Computed properties of WPtCu (P4/nmm)

The starting structure is a calculated one from the Alexandria database (agm005693003).

Method
r2SCAN: meta-GGA DFT (our DFT code), gave the structure
PBEsol: plane-wave DFT (our DFT code), relaxed for itself
PET-OMat-S: machine-learned potential, relaxed for itself

Computing times, on virtual CPUs of a shared AMD EPYC server
Method | k-points | One run
r2SCAN (our DFT code) | 12×12×3 | 39 s on 1 CPU
r2SCAN (VASP) | 12×12×3 | not given
PBEsol (our DFT code) | 12×12×3 | 26 s on 1 CPU
r2SCAN+rVV10 (our DFT code) | 12×12×3 | 27 s on 1 CPU
HSE06 (our DFT code) | 11×11×3 | 2.3 min on 4 CPUs
PET-OMat-S | n/a | under 1 s on 1 CPU
One run is the wall time to compute the 6-atom cell from scratch, at fixed geometry with those k-points, plus any analysis of its bands, orbitals and charges, which differs between methods.

The density of states is a broadened average over interpolated bands, and can be 20% or more from the value at the Fermi level itself.

Structure
{"space_group": "P4/nmm (No. 129, origin choice 1)", "abc_angstrom": [2.753, 2.753, 11.224], "angles": [90, 90, 90], "sites": [["Cu", "2c", 0.5, 0, 0.4319], ["W", "2c", 0.5, 0, 0.0969], ["Pt", "2c", 0, 0.5, 0.267]]}

Properties
Property | r2SCAN | PBEsol | PET-OMat-S
Formation energy (eV/atom) | −0.157 | −0.167 | −0.154
Volume per atom (Å³) | 14.18 | 14.00 | 14.50
Bulk modulus (GPa) | n/a | 249 | 216
Density of states at E_F (states/eV per atom) | 0.41 | 0.42 | n/a
Shear modulus (GPa) | n/a | 106 | 86
Debye temperature from elasticity (K) | n/a | 340 | 308
Highest phonon at Γ (cm⁻¹) | n/a | 236 | 221

It has no band gap in r2SCAN. It has none in HSE06 either. The force field EAM has no result, as it relaxes the parent to another structure.

Stability
At 0 K, PBEsol finds no imaginary vibration at the zone centre.